Sn4SSeTe2 (Pm)

This crystal was modelled from Ge4SSeTe2 (Pm; itself made from GeSe by substitution) by replacing Ge by Sn.

Method
We optimised the atoms and lattice with plane-wave rev-vdW-DF2 in VASP, keeping the symmetry. We then ran G0W0@PBEsol (VASP) and rSCAN (GPAW) on the result.

Computing times, on virtual CPUs of a shared server
Method | k-points | One run
rev-vdW-DF2 (VASP) | 6×6×2 | not given
rSCAN (GPAW) | 6×6×2 | 3.9 min on 6 CPUs
HSE06@PBE (GPAW) | 3×4×1 | 65 s on 2 CPUs
G0W0@PBEsol (VASP) | 3×3×1 | not given
One run is the wall time to compute the 8-atom cell from scratch, at fixed geometry with those k-points, plus any analysis of its bands, orbitals and charges, which differs between methods.

The G0W0@PBEsol k-mesh misses a band edge, which was reached by a step of 0.14 eV along the rev-vdW-DF2 bands. Spin-orbit coupling is left out of the properties listed below, though the crystal holds Te. The formation energy's elemental references include the S8 molecule. In rev-vdW-DF2, the valence edge lies off the points of symmetry and was only roughly located, which at times puts the hole mass 10% or more off.

Structure
{"space_group": "Pm (No. 6)", "abc_angstrom": [4.634, 4.284, 11.819], "angles": [90, 90.25, 90], "sites": [["S", "1a", 0.0024, 0, 0.3501], ["Sn", "1b", 0.0931, 0.5, 0.8939], ["Sn", "1a", 0.8985, 0, 0.1319], ["Sn", "1a", 0.588, 0, 0.6039], ["Sn", "1b", 0.3635, 0.5, 0.3766], ["Se", "1b", 0.498, 0.5, 0.1477], ["Te", "1a", 0.5307, 0, 0.8559], ["Te", "1b", 0.0258, 0.5, 0.64]]}

Properties
Property | Method and value
Band gap (eV) | rev-vdW-DF2 gives 0.34, G0W0@PBEsol gives 0.56, rSCAN gives 0.47
Formation energy (eV/atom) | rev-vdW-DF2 gives −0.382
Volume per atom (Å³) | rev-vdW-DF2 gives 29.33
Harmonic-mean electron mass (m_e) | rev-vdW-DF2 gives 0.215
Harmonic-mean hole mass (m_e) | rev-vdW-DF2 gives 0.18

In rev-vdW-DF2 the gap is indirect; the valence edge is mainly Te p and Sn s; the conduction edge is mainly Sn p.